Relaxed structures: Ga5N2P2As

One point defect at a time was put into Ga5N2P2As: P vacancy (site 2 of 2); H interstitial. The perfect cell has 40 atoms. Its lattice was held, and the atoms relaxed.

Ga5N2P2As (R3m), relaxed in r2SCAN:
{"group": "R3m", "cell": {"a": 3.625, "c": 44.836}, "sites": [["As", "3a", 0, 0, 0.4461], ["Ga", "3a", 0, 0, 0.0028], ["Ga", "3a", 0, 0, 0.2082], ["Ga", "3a", 0, 0, 0.3914], ["Ga", "3a", 0, 0, 0.5971], ["Ga", "3a", 0, 0, 0.8027], ["N", "3a", 0, 0, 0.0465], ["N", "3a", 0, 0, 0.2516], ["P", "3a", 0, 0, 0.6494], ["P", "3a", 0, 0, 0.8543]]}

A neutral P vacancy (site 2 of 2) in Ga5N2P2As (R3m), 40-atom cell, relaxed in r2SCAN:
{"group": "R3m", "cell": {"a": 7.251, "c": 44.836}, "sites": [["As", "3a", 0, 0, 0.0548], ["As", "9b", 0.1669, 0.3337, 0.3869], ["Ga", "3a", 0, 0, 0.1102], ["Ga", "3a", 0, 0, 0.2919], ["Ga", "3a", 0, 0, 0.4974], ["Ga", "3a", 0, 0, 0.6971], ["Ga", "3a", 0, 0, 0.9064], ["Ga", "9b", 0.0021, 0.5011, 0.6977], ["Ga", "9b", 0.0044, 0.5022, 0.9022], ["Ga", "9b", 0.0326, 0.5163, 0.4977], ["Ga", "9b", 0.167, 0.334, 0.4416], ["Ga", "9b", 0.1673, 0.3346, 0.6249], ["N", "3a", 0, 0, 0.2483], ["N", "3a", 0, 0, 0.4535], ["N", "9b", 0.0061, 0.5031, 0.4539], ["N", "9b", 0.1691, 0.3383, 0.5809], ["P", "3a", 0, 0, 0.6448], ["P", "9b", 0.0003, 0.5002, 0.6457], ["P", "9b", 0.0033, 0.5016, 0.85]]}

A neutral P vacancy (site 2 of 2) in Ga5N2P2As (R3m), 40-atom cell, relaxed in LDA:
{"group": "R3m", "cell": {"a": 7.152, "c": 44.539}, "sites": [["As", "3a", 0, 0, 0.0558], ["As", "9b", 0.1667, 0.3334, 0.3875], ["Ga", "3a", 0, 0, 0.112], ["Ga", "3a", 0, 0, 0.2912], ["Ga", "3a", 0, 0, 0.4979], ["Ga", "3a", 0, 0, 0.6965], ["Ga", "3a", 0, 0, 0.9041], ["Ga", "9b", 0.0021, 0.501, 0.9019], ["Ga", "9b", 0.0036, 0.5018, 0.6971], ["Ga", "9b", 0.0424, 0.5212, 0.4985], ["Ga", "9b", 0.167, 0.3339, 0.4426], ["Ga", "9b", 0.1674, 0.3348, 0.6241], ["N", "3a", 0, 0, 0.248], ["N", "3a", 0, 0, 0.4537], ["N", "9b", 0.0069, 0.5035, 0.4544], ["N", "9b", 0.1676, 0.3352, 0.5804], ["P", "3a", 0, 0, 0.6447], ["P", "9b", 0.0006, 0.5003, 0.6454], ["P", "9b", 0.0059, 0.503, 0.8499]]}

A neutral H interstitial in Ga5N2P2As (R3m), 40-atom cell, relaxed in r2SCAN:
41
Lattice="-3.6253 6.2792 0 -3.6253 -6.2792 0 -3.6253 -2.0931 14.9453" pbc="T T T"
P -3.63 -4.189 0.816
P -5.508 -1.087 0.819
P -1.85 -1.054 0.763
P -3.65 2.065 0.763
Ga -1.837 -1.055 3.14
Ga -3.645 2.076 3.14
Ga -3.642 -4.196 3.16
Ga -5.466 -1.063 3.164
N -3.645 -2.102 3.679
N -5.456 1.034 3.679
N -1.829 1.037 3.678
N -3.649 4.173 3.68
Ga -5.446 -5.237 5.63
Ga -7.27 -2.104 5.633
Ga -3.637 -2.101 5.628
Ga -5.451 1.04 5.628
P -3.637 -0.007 6.534
P -5.454 3.13 6.547
P -5.448 -3.143 6.551
P -7.259 -0.007 6.551
Ga -3.632 -0.004 8.846
Ga -5.405 -3.172 8.876
Ga -7.262 0.044 8.876
Ga -5.416 3.152 8.864
As -7.239 -4.192 9.882
As -5.463 -1.061 9.89
As -9.062 -1.034 9.882
As -7.213 2.115 9.927
Ga -4.833 -0.697 12.171
Ga -7.308 -4.262 12.318
Ga -9.157 -1.058 12.318
H -6.851 -1.862 12.397
Ga -7.315 2.056 12.361
N -5.485 -5.26 12.859
N -7.618 -2.305 12.913
N -3.59 -2.031 12.88
N -5.367 1.046 12.88
Ga -5.457 -5.244 14.82
Ga -3.657 -2.083 14.848
Ga -5.445 1.014 14.848
Ga -7.334 -2.141 14.872

A neutral H interstitial in Ga5N2P2As (R3m), 40-atom cell, relaxed in LDA:
41
Lattice="-3.5761 6.194 0 -3.5761 -6.194 0 -3.5761 -2.0647 14.8464" pbc="T T T"
P -3.583 -4.134 0.809
P -5.423 -1.066 0.823
P -1.826 -1.039 0.768
P -3.601 2.036 0.768
Ga -3.594 -4.14 3.13
Ga -5.39 -1.047 3.142
Ga -1.813 -1.041 3.118
Ga -3.596 2.048 3.118
N -3.596 -2.078 3.645
N -5.386 1.022 3.645
N -1.806 1.022 3.647
N -3.599 4.116 3.652
Ga -5.372 -5.166 5.579
Ga -7.173 -2.077 5.586
Ga -3.59 -2.076 5.574
Ga -5.38 1.026 5.574
P -5.375 -3.102 6.511
P -7.162 -0.007 6.511
P -3.592 -0.009 6.483
P -5.383 3.086 6.507
Ga -5.329 -3.148 8.808
Ga -3.622 -0.026 8.77
Ga -7.179 0.056 8.808
Ga -5.336 3.114 8.797
As -7.144 -4.157 9.827
As -8.96 -1.011 9.827
As -5.424 -1.067 9.85
As -7.104 2.093 9.894
Ga -4.749 -0.677 12.095
Ga -7.197 -4.207 12.249
Ga -9.03 -1.033 12.249
H -6.723 -1.817 12.293
Ga -7.192 2.042 12.32
N -5.405 -5.185 12.777
N -7.501 -2.266 12.817
N -3.534 -2.028 12.801
N -5.311 1.05 12.801
Ga -5.381 -5.171 14.722
Ga -3.604 -2.063 14.75
Ga -5.377 1.007 14.75
Ga -7.227 -2.108 14.755
